Relaxed structures: SrPd2Sn2

In SrPd2Sn2, every Sn atom was replaced by Si or Pb. Each began in the structure of SrPd2Sn2, and the atoms and the lattice relaxed within its symmetry.

SrPd2Sn2 (P4/nmm), unstable to distortion according to a learned potential, relaxed in PBEsol (our DFT code):
{"group": "P4/nmm", "origin": 2, "cell": {"a": 4.618, "c": 10.657}, "sites": [["Pd", "2a", 0.25, 0.75, 0], ["Pd", "2c", 0.25, 0.25, 0.3692], ["Sn", "2b", 0.25, 0.75, 0.5], ["Sn", "2c", 0.25, 0.25, 0.1221], ["Sr", "2c", 0.25, 0.25, 0.7545]]}

SrPd2Sn2 (P4/nmm), unstable to distortion according to a learned potential, relaxed in SCAN+rVV10 (VASP):
{"group": "P4/nmm", "origin": 2, "cell": {"a": 4.614, "c": 10.679}, "sites": [["Pd", "2a", 0.25, 0.75, 0], ["Pd", "2c", 0.25, 0.25, 0.3688], ["Sn", "2b", 0.25, 0.75, 0.5], ["Sn", "2c", 0.25, 0.25, 0.1225], ["Sr", "2c", 0.25, 0.25, 0.7538]]}

SrPd2Sn2 (P4/nmm), unstable to distortion according to a learned potential, relaxed in HSE06 (our DFT code):
{"group": "P4/nmm", "origin": 2, "cell": {"a": 4.686, "c": 10.606}, "sites": [["Pd", "2a", 0.25, 0.75, 0], ["Pd", "2c", 0.25, 0.25, 0.3702], ["Sn", "2b", 0.25, 0.75, 0.5], ["Sn", "2c", 0.25, 0.25, 0.1186], ["Sr", "2c", 0.25, 0.25, 0.7538]]}

SrPd2Sn2 (P4/nmm), unstable to distortion according to a learned potential, relaxed in HISS (our DFT code):
{"group": "P4/nmm", "origin": 2, "cell": {"a": 4.677, "c": 10.579}, "sites": [["Pd", "2a", 0.25, 0.75, 0], ["Pd", "2c", 0.25, 0.25, 0.3702], ["Sn", "2b", 0.25, 0.75, 0.5], ["Sn", "2c", 0.25, 0.25, 0.1178], ["Sr", "2c", 0.25, 0.25, 0.7535]]}

SrPd2Si2 (P4/nmm), relaxed in SCAN+rVV10 (VASP):
{"group": "P4/nmm", "origin": 2, "cell": {"a": 4.267, "c": 9.926}, "sites": [["Pd", "2a", 0.25, 0.75, 0], ["Pd", "2c", 0.25, 0.25, 0.3772], ["Si", "2b", 0.25, 0.75, 0.5], ["Si", "2c", 0.25, 0.25, 0.1225], ["Sr", "2c", 0.25, 0.25, 0.7458]]}

SrPd2Si2 (P4/nmm), relaxed in HSE06 (our DFT code):
{"group": "P4/nmm", "origin": 2, "cell": {"a": 4.324, "c": 9.875}, "sites": [["Pd", "2a", 0.25, 0.75, 0], ["Pd", "2c", 0.25, 0.25, 0.3774], ["Si", "2b", 0.25, 0.75, 0.5], ["Si", "2c", 0.25, 0.25, 0.1196], ["Sr", "2c", 0.25, 0.25, 0.745]]}

SrPd2Si2 (P4/nmm), relaxed in HISS (our DFT code):
{"group": "P4/nmm", "origin": 2, "cell": {"a": 4.321, "c": 9.837}, "sites": [["Pd", "2a", 0.25, 0.75, 0], ["Pd", "2c", 0.25, 0.25, 0.3774], ["Si", "2b", 0.25, 0.75, 0.5], ["Si", "2c", 0.25, 0.25, 0.1182], ["Sr", "2c", 0.25, 0.25, 0.7445]]}

SrPd2Pb2 (P4/nmm), unstable to distortion according to a learned potential, relaxed in PBEsol (our DFT code):
{"group": "P4/nmm", "origin": 2, "cell": {"a": 4.731, "c": 10.935}, "sites": [["Pb", "2b", 0.25, 0.75, 0.5], ["Pb", "2c", 0.25, 0.25, 0.121], ["Pd", "2a", 0.25, 0.75, 0], ["Pd", "2c", 0.25, 0.25, 0.366], ["Sr", "2c", 0.25, 0.25, 0.7595]]}

SrPd2Pb2 (P4/nmm), unstable to distortion according to a learned potential, relaxed in SCAN+rVV10 (VASP):
{"group": "P4/nmm", "origin": 2, "cell": {"a": 4.726, "c": 10.921}, "sites": [["Pb", "2b", 0.25, 0.75, 0.5], ["Pb", "2c", 0.25, 0.25, 0.1218], ["Pd", "2a", 0.25, 0.75, 0], ["Pd", "2c", 0.25, 0.25, 0.367], ["Sr", "2c", 0.25, 0.25, 0.7573]]}

SrPd2Pb2 (P4/nmm), unstable to distortion according to a learned potential, relaxed in HSE06 (our DFT code):
{"group": "P4/nmm", "origin": 2, "cell": {"a": 4.774, "c": 11.039}, "sites": [["Pb", "2b", 0.25, 0.75, 0.5], ["Pb", "2c", 0.25, 0.25, 0.1184], ["Pd", "2a", 0.25, 0.75, 0], ["Pd", "2c", 0.25, 0.25, 0.3644], ["Sr", "2c", 0.25, 0.25, 0.7588]]}

SrPd2Pb2 (P4/nmm), unstable to distortion according to a learned potential, relaxed in HISS (our DFT code):
{"group": "P4/nmm", "origin": 2, "cell": {"a": 4.761, "c": 11.037}, "sites": [["Pb", "2b", 0.25, 0.75, 0.5], ["Pb", "2c", 0.25, 0.25, 0.1176], ["Pd", "2a", 0.25, 0.75, 0], ["Pd", "2c", 0.25, 0.25, 0.3637], ["Sr", "2c", 0.25, 0.25, 0.7584]]}

SrPd2Pb2 (P4/nmm), held on the lattice of SrPd2Sn2, relaxed in r2SCAN (our DFT code):
{"group": "P4/nmm", "origin": 2, "cell": {"a": 4.668, "c": 10.686}, "sites": [["Pb", "2b", 0.25, 0.75, 0.5], ["Pb", "2c", 0.25, 0.25, 0.1219], ["Pd", "2a", 0.25, 0.75, 0], ["Pd", "2c", 0.25, 0.25, 0.3666], ["Sr", "2c", 0.25, 0.25, 0.7567]]}

SrPd2Pb2 (P4/nmm), held on the lattice of SrPd2Sn2, relaxed in PBEsol (our DFT code):
{"group": "P4/nmm", "origin": 2, "cell": {"a": 4.617, "c": 10.658}, "sites": [["Pb", "2b", 0.25, 0.75, 0.5], ["Pb", "2c", 0.25, 0.25, 0.123], ["Pd", "2a", 0.25, 0.75, 0], ["Pd", "2c", 0.25, 0.25, 0.3661], ["Sr", "2c", 0.25, 0.25, 0.7569]]}

SrPd2Pb2 (P4/nmm), held on the lattice of SrPd2Sn2, relaxed in SCAN+rVV10 (VASP):
{"group": "P4/nmm", "origin": 2, "cell": {"a": 4.614, "c": 10.678}, "sites": [["Pb", "2b", 0.25, 0.75, 0.5], ["Pb", "2c", 0.25, 0.25, 0.1235], ["Pd", "2a", 0.25, 0.75, 0], ["Pd", "2c", 0.25, 0.25, 0.3664], ["Sr", "2c", 0.25, 0.25, 0.7553]]}

SrPd2Pb2 (P4/nmm), held on the lattice of SrPd2Sn2, relaxed in HSE06 (our DFT code):
{"group": "P4/nmm", "origin": 2, "cell": {"a": 4.687, "c": 10.604}, "sites": [["Pb", "2b", 0.25, 0.75, 0.5], ["Pb", "2c", 0.25, 0.25, 0.12], ["Pd", "2a", 0.25, 0.75, 0], ["Pd", "2c", 0.25, 0.25, 0.3667], ["Sr", "2c", 0.25, 0.25, 0.7564]]}

SrPd2Pb2 (P4/nmm), held on the lattice of SrPd2Sn2, relaxed in HISS (our DFT code):
{"group": "P4/nmm", "origin": 2, "cell": {"a": 4.679, "c": 10.572}, "sites": [["Pb", "2b", 0.25, 0.75, 0.5], ["Pb", "2c", 0.25, 0.25, 0.1193], ["Pd", "2a", 0.25, 0.75, 0], ["Pd", "2c", 0.25, 0.25, 0.3664], ["Sr", "2c", 0.25, 0.25, 0.756]]}
